Relaxed structures: SnO2

One point defect at a time was put into strained SnO2: O vacancy; Sn vacancy; H interstitial. The perfect cell has 24 atoms. Its lattice was held, and the atoms relaxed.

SnO2 (P42/mnm), under +3% of biaxial strain in the (001) plane, relaxed in LDA (VASP):
{"group": "P4_2/mnm", "cell": {"a": 4.872, "c": 3.137}, "sites": [["O", "4g", 0.1937, 0.1937, 0.5], ["Sn", "2a", 0, 0, 0]]}

A neutral O vacancy in SnO2 (P42/mnm), under +3% of biaxial strain in the (001) plane, 24-atom cell, relaxed in LDA (VASP):
{"group": "Imm2", "cell": {"a": 6.89, "b": 12.549, "c": 6.89}, "sites": [["O", "2a", 0, 0, 0.6976], ["O", "2b", 0, 0.5, 0.3096], ["O", "2b", 0, 0.5, 0.6958], ["O", "4d", 0, 0.2451, 0.6904], ["O", "4d", 0, 0.2528, 0.3043], ["O", "8e", 0.1928, 0.3755, 0.9948], ["O", "8e", 0.1931, 0.1242, 0.0123], ["Sn", "2a", 0, 0, 0.9887], ["Sn", "2b", 0, 0.5, 0.0033], ["Sn", "4d", 0, 0.1209, 0.4881], ["Sn", "4d", 0, 0.2501, 0.9975], ["Sn", "4d", 0, 0.3742, 0.5047]]}

A neutral Sn vacancy in SnO2 (P42/mnm), under +3% of biaxial strain in the (001) plane, 24-atom cell, spin-polarized, relaxed in LDA (VASP):
{"group": "Immm", "cell": {"a": 6.89, "b": 6.89, "c": 12.549}, "sites": [["O", "4e", 0.1955, 0, 0], ["O", "4f", 0.1838, 0, 0.5], ["O", "8l", 0, 0.2939, 0.1331], ["O", "8l", 0, 0.3072, 0.3742], ["O", "8m", 0.1955, 0, 0.2504], ["Sn", "2b", 0, 0.5, 0.5], ["Sn", "4i", 0, 0, 0.1234], ["Sn", "4i", 0, 0, 0.3731], ["Sn", "4j", 0, 0.5, 0.2462]]}

A neutral H interstitial in SnO2 (P42/mnm), under +3% of biaxial strain in the (001) plane, 24-atom cell, relaxed in LDA (VASP):
25
Lattice="-4.8721 4.8721 0 -4.8721 -4.8721 0 4.8721 0 6.2747" pbc="T T T"
Sn -4.862 -4.825 0.042
O -6.411 -1.431 0.042
O -1.519 -1.408 0.049
O -3.352 1.424 0.039
O -8.167 1.458 0.046
Sn -2.275 -2.503 1.601
H -4.724 -2.054 1.601
O -4.106 -1.24 1.601
O -5.689 0.943 1.601
O -0.803 1.174 1.601
Sn -2.509 2.46 1.601
O -3.99 3.912 1.601
O -3.295 -3.414 3.156
O -1.519 -1.408 3.153
Sn -4.898 0.019 3.235
Sn 0.01 0.047 3.159
O -3.352 1.424 3.162
O -1.539 3.441 3.16
Sn -2.441 -2.409 4.739
O 0.912 -0.97 4.721
O -0.918 1.023 4.711
Sn -2.441 2.463 4.737
O -0.918 -3.849 4.765
O -3.96 -0.97 4.755
Sn -0.026 0.019 6.241
